Crystal record: ZrCoNiZn (F222)

This crystal was derived from TiCoNiZn (I-4m2) by replacing Ti by Zr.

How was it computed?
The geometry is from r2SCAN (VASP, 450 eV cutoff) under symmetry constraints. Single-point runs followed with the hybrid HSE06 (VASP) and LAK (VASP). Values from PBEsol (VASP) follow a separate relaxation.

Computing times, on virtual CPUs of a shared Intel Xeon server
Method | k-points | One run
r2SCAN (VASP) | 12×12×12 | not given
r2SCAN (GPAW) | 12×12×12 | 23 min on 8 CPUs
PBEsol (VASP) | 12×12×12 | not given
LAK (VASP) | 12×12×12 | not given
MS0 (VASP) | 12×12×12 | not given
HSE06 (VASP) | 10×10×10 | not given
PBEsol+DMFT (w2dynamics) | 14×14×14 | not given
One run is the wall time to compute the 4-atom cell from scratch, at fixed geometry with those k-points, plus any analysis of its bands, orbitals and charges, which differs between methods. HSE06 (VASP) takes its exact exchange from every second k-point along each axis. DMFT's k-points and times are for primitive cells, which can have fewer atoms, and one run covers its bands and all the iterations of its loop.

To within 0.02 Å, the relaxed crystal has the higher symmetry I-4m2. In a test of crystals so near a higher symmetry, about one in twenty had stopped over 1 meV per atom short of its minimum. The properties listed below are for a state with no moment on Co or Ni. The Fermi velocity is from interpolated bands, which at times puts it 10 to 20% too low. HSE06 tends to make a metal's bands too wide and its moments too large, so a GGA is often nearer to measurement. The density of states is a broadened average over interpolated bands, and can be 20% or more from the value at the Fermi level itself.

What does the calculation predict?
Formation energy (eV/atom): r2SCAN gives −0.278, PBEsol gives −0.340
Volume per atom (Å³): r2SCAN gives 13.61, PBEsol gives 13.39
Density of states at E_F (states/eV per atom): r2SCAN gives 0.58, HSE06 gives 0.29, PBEsol gives 0.76, LAK gives 0.50
Mean Fermi velocity (10⁵ m/s): r2SCAN gives 3.5, HSE06 gives 6.2, PBEsol gives 3.1, LAK gives 3.9

It has no band gap in r2SCAN, and the states at the Fermi level are mainly Co d and Ni d. It has none in HSE06 either. Dynamical mean-field theory (PBEsol+DMFT in w2dynamics; U = 7.3 eV and J = 0.88 eV on Co d; U = 8.5 eV and J = 0.93 eV on Ni d) describes the paramagnet at 600 K. Such results depend on U and J. The paramagnet is a Fermi liquid. It has a mass enhancement of 1.4 and no large unscreened d moment.

What is known of its stability?
The machine-learned potential PET-OMat-S relaxes the crystal into a higher symmetry, or very nearly so.

Where are the atoms?
Orthorhombic, F222 (No. 22), with a = 5.761 Å, b = 5.763 Å, c = 6.560 Å
Zr 4a (0, 0, 0)
Co 4d (1/4, 1/4, 3/4)
Ni 4c (1/4, 1/4, 1/4)
Zn 4b (0, 0, 1/2)